Relaxed structures: Zr3GaN2

In Zr3GaN2, one Ga atom in 6 was replaced by Al, Zn or Pb. All runs used one cell of 36 atoms, in which the atoms and the lattice relaxed.

Zr3GaN2 (P63/mmc), relaxed in r2SCAN (our DFT code):
{"group": "P6_3/mmc", "cell": {"a": 3.239, "c": 19.432}, "sites": [["Ga", "2b", 0, 0, 0.25], ["N", "4f", "1/3", "2/3", 0.5674], ["Zr", "2a", 0, 0, 0], ["Zr", "4f", "1/3", "2/3", 0.1354]]}

Zr3GaN2 (P63/mmc), relaxed in PBEsol (our DFT code):
{"group": "P6_3/mmc", "cell": {"a": 3.217, "c": 19.273}, "sites": [["Ga", "2b", 0, 0, 0.25], ["N", "4f", "1/3", "2/3", 0.0683], ["Zr", "2a", 0, 0, 0], ["Zr", "4f", "1/3", "2/3", 0.6347]]}

Zr3GaN2 (P63/mmc), relaxed in vdW-DF3-opt2 (Quantum ESPRESSO):
{"group": "P6_3/mmc", "cell": {"a": 3.234, "c": 19.332}, "sites": [["Ga", "2b", 0, 0, 0.25], ["N", "4f", "1/3", "2/3", 0.5683], ["Zr", "2a", 0, 0, 0], ["Zr", "4f", "1/3", "2/3", 0.1352]]}

Zr3GaN2 (P63/mmc), relaxed in HSE06 (our DFT code):
{"group": "P6_3/mmc", "cell": {"a": 3.222, "c": 19.427}, "sites": [["Ga", "2b", 0, 0, 0.25], ["N", "4f", "1/3", "2/3", 0.567], ["Zr", "2a", 0, 0, 0], ["Zr", "4f", "1/3", "2/3", 0.1347]]}

Al substituting for Ga in Zr3GaN2 (P63/mmc), 1 in 6, relaxed in r2SCAN (our DFT code):
{"group": "P-62m", "cell": {"a": 5.606, "c": 19.502}, "sites": [["Al", "1b", 0, 0, 0.5], ["Ga", "1a", 0, 0, 0], ["Ga", "2c", "1/3", "2/3", 0], ["Ga", "2d", "1/3", "2/3", 0.5], ["N", "6i", 0, 0.3326, 0.3163], ["N", "6i", 0, 0.6668, 0.1821], ["Zr", "2e", 0, 0, 0.2492], ["Zr", "4h", "1/3", "2/3", 0.2493], ["Zr", "6i", 0, 0.3336, 0.1142], ["Zr", "6i", 0, 0.6652, 0.3845]]}

Al substituting for Ga in Zr3GaN2 (P63/mmc), 1 in 6, relaxed in PBEsol (our DFT code):
{"group": "P-62m", "cell": {"a": 5.569, "c": 19.343}, "sites": [["Al", "1b", 0, 0, 0.5], ["Ga", "1a", 0, 0, 0], ["Ga", "2c", "1/3", "2/3", 0], ["Ga", "2d", "1/3", "2/3", 0.5], ["N", "6i", 0, 0.3326, 0.3173], ["N", "6i", 0, 0.6667, 0.1812], ["Zr", "2e", 0, 0, 0.2492], ["Zr", "4h", "1/3", "2/3", 0.2493], ["Zr", "6i", 0, 0.3335, 0.115], ["Zr", "6i", 0, 0.6653, 0.3836]]}

Al substituting for Ga in Zr3GaN2 (P63/mmc), 1 in 6, relaxed in vdW-DF3-opt2 (Quantum ESPRESSO):
{"group": "P-62m", "cell": {"a": 5.597, "c": 19.405}, "sites": [["Al", "1b", 0, 0, 0.5], ["Ga", "1a", 0, 0, 0], ["Ga", "2c", "1/3", "2/3", 0], ["Ga", "2d", "1/3", "2/3", 0.5], ["N", "6i", 0, 0.3326, 0.3172], ["N", "6i", 0, 0.6667, 0.1813], ["Zr", "2e", 0, 0, 0.2493], ["Zr", "4h", "1/3", "2/3", 0.2493], ["Zr", "6i", 0, 0.3335, 0.1145], ["Zr", "6i", 0, 0.6654, 0.3841]]}

Al substituting for Ga in Zr3GaN2 (P63/mmc), 1 in 6, relaxed in HSE06 (our DFT code):
{"group": "P-62m", "cell": {"a": 5.578, "c": 19.482}, "sites": [["Al", "1b", 0, 0, 0.5], ["Ga", "1a", 0, 0, 0], ["Ga", "2c", "1/3", "2/3", 0], ["Ga", "2d", "1/3", "2/3", 0.5], ["N", "6i", 0, 0.3327, 0.3162], ["N", "6i", 0, 0.6668, 0.1826], ["Zr", "2e", 0, 0, 0.2494], ["Zr", "4h", "1/3", "2/3", 0.2494], ["Zr", "6i", 0, 0.3336, 0.115], ["Zr", "6i", 0, 0.6655, 0.384]]}

Zn substituting for Ga in Zr3GaN2 (P63/mmc), 1 in 6, relaxed in r2SCAN (our DFT code):
{"group": "P-62m", "cell": {"a": 5.62, "c": 19.383}, "sites": [["Ga", "1a", 0, 0, 0], ["Ga", "2c", "1/3", "2/3", 0], ["Ga", "2d", "1/3", "2/3", 0.5], ["N", "6i", 0, 0.3343, 0.3179], ["N", "6i", 0, 0.6667, 0.1825], ["Zn", "1b", 0, 0, 0.5], ["Zr", "2e", 0, 0, 0.2503], ["Zr", "4h", "1/3", "2/3", 0.2501], ["Zr", "6i", 0, 0.3333, 0.1146], ["Zr", "6i", 0, 0.6666, 0.3852]]}

Zn substituting for Ga in Zr3GaN2 (P63/mmc), 1 in 6, relaxed in PBEsol (our DFT code):
{"group": "P-62m", "cell": {"a": 5.586, "c": 19.207}, "sites": [["Ga", "1a", 0, 0, 0], ["Ga", "2c", "1/3", "2/3", 0], ["Ga", "2d", "1/3", "2/3", 0.5], ["N", "6i", 0, 0.3343, 0.319], ["N", "6i", 0, 0.6668, 0.1814], ["Zn", "1b", 0, 0, 0.5], ["Zr", "2e", 0, 0, 0.2503], ["Zr", "4h", "1/3", "2/3", 0.2501], ["Zr", "6i", 0, 0.3333, 0.1155], ["Zr", "6i", 0, 0.6666, 0.3843]]}

Zn substituting for Ga in Zr3GaN2 (P63/mmc), 1 in 6, relaxed in vdW-DF3-opt2 (Quantum ESPRESSO):
{"group": "P-62m", "cell": {"a": 5.614, "c": 19.265}, "sites": [["Ga", "1a", 0, 0, 0], ["Ga", "2c", "1/3", "2/3", 0], ["Ga", "2d", "1/3", "2/3", 0.5], ["N", "6i", 0, 0.3343, 0.3189], ["N", "6i", 0, 0.6668, 0.1815], ["Zn", "1b", 0, 0, 0.5], ["Zr", "2e", 0, 0, 0.2503], ["Zr", "4h", "1/3", "2/3", 0.2502], ["Zr", "6i", 0, 0.3333, 0.115], ["Zr", "6i", 0, 0.6667, 0.3849]]}

Zn substituting for Ga in Zr3GaN2 (P63/mmc), 1 in 6, relaxed in HSE06 (our DFT code):
{"group": "P-62m", "cell": {"a": 5.591, "c": 19.396}, "sites": [["Ga", "1a", 0, 0, 0], ["Ga", "2c", "1/3", "2/3", 0], ["Ga", "2d", "1/3", "2/3", 0.5], ["N", "6i", 0, 0.3342, 0.3172], ["N", "6i", 0, 0.6667, 0.1827], ["Zn", "1b", 0, 0, 0.5], ["Zr", "2e", 0, 0, 0.2501], ["Zr", "4h", "1/3", "2/3", 0.2499], ["Zr", "6i", 0, 0.3333, 0.1152], ["Zr", "6i", 0, 0.6663, 0.3842]]}

Pb substituting for Ga in Zr3GaN2 (P63/mmc), 1 in 6, relaxed in r2SCAN (our DFT code):
{"group": "P-62m", "cell": {"a": 5.609, "c": 19.677}, "sites": [["Ga", "1a", 0, 0, 0], ["Ga", "2c", "1/3", "2/3", 0], ["Ga", "2d", "1/3", "2/3", 0.5], ["N", "6i", 0, 0.3321, 0.3135], ["N", "6i", 0, 0.6668, 0.1806], ["Pb", "1b", 0, 0, 0.5], ["Zr", "2e", 0, 0, 0.2472], ["Zr", "4h", "1/3", "2/3", 0.2469], ["Zr", "6i", 0, 0.3333, 0.1133], ["Zr", "6i", 0, 0.662, 0.381]]}

Pb substituting for Ga in Zr3GaN2 (P63/mmc), 1 in 6, relaxed in PBEsol (our DFT code):
{"group": "P-62m", "cell": {"a": 5.569, "c": 19.526}, "sites": [["Ga", "1a", 0, 0, 0], ["Ga", "2c", "1/3", "2/3", 0], ["Ga", "2d", "1/3", "2/3", 0.5], ["N", "6i", 0, 0.332, 0.3145], ["N", "6i", 0, 0.6667, 0.1798], ["Pb", "1b", 0, 0, 0.5], ["Zr", "2e", 0, 0, 0.2472], ["Zr", "4h", "1/3", "2/3", 0.2471], ["Zr", "6i", 0, 0.3334, 0.1141], ["Zr", "6i", 0, 0.6626, 0.3805]]}

Pb substituting for Ga in Zr3GaN2 (P63/mmc), 1 in 6, relaxed in vdW-DF3-opt2 (Quantum ESPRESSO):
{"group": "P-62m", "cell": {"a": 5.597, "c": 19.597}, "sites": [["Ga", "1a", 0, 0, 0], ["Ga", "2c", "1/3", "2/3", 0], ["Ga", "2d", "1/3", "2/3", 0.5], ["N", "6i", 0, 0.3319, 0.3142], ["N", "6i", 0, 0.6667, 0.1798], ["Pb", "1b", 0, 0, 0.5], ["Zr", "2e", 0, 0, 0.2471], ["Zr", "4h", "1/3", "2/3", 0.2469], ["Zr", "6i", 0, 0.3333, 0.1136], ["Zr", "6i", 0, 0.6622, 0.3807]]}

Pb substituting for Ga in Zr3GaN2 (P63/mmc), 1 in 6, relaxed in HSE06 (our DFT code):
{"group": "P-62m", "cell": {"a": 5.581, "c": 19.653}, "sites": [["Ga", "1a", 0, 0, 0], ["Ga", "2c", "1/3", "2/3", 0], ["Ga", "2d", "1/3", "2/3", 0.5], ["N", "6i", 0, 0.3323, 0.3134], ["N", "6i", 0, 0.6668, 0.181], ["Pb", "1b", 0, 0, 0.5], ["Zr", "2e", 0, 0, 0.2473], ["Zr", "4h", "1/3", "2/3", 0.2471], ["Zr", "6i", 0, 0.3333, 0.1142], ["Zr", "6i", 0, 0.6629, 0.3806]]}
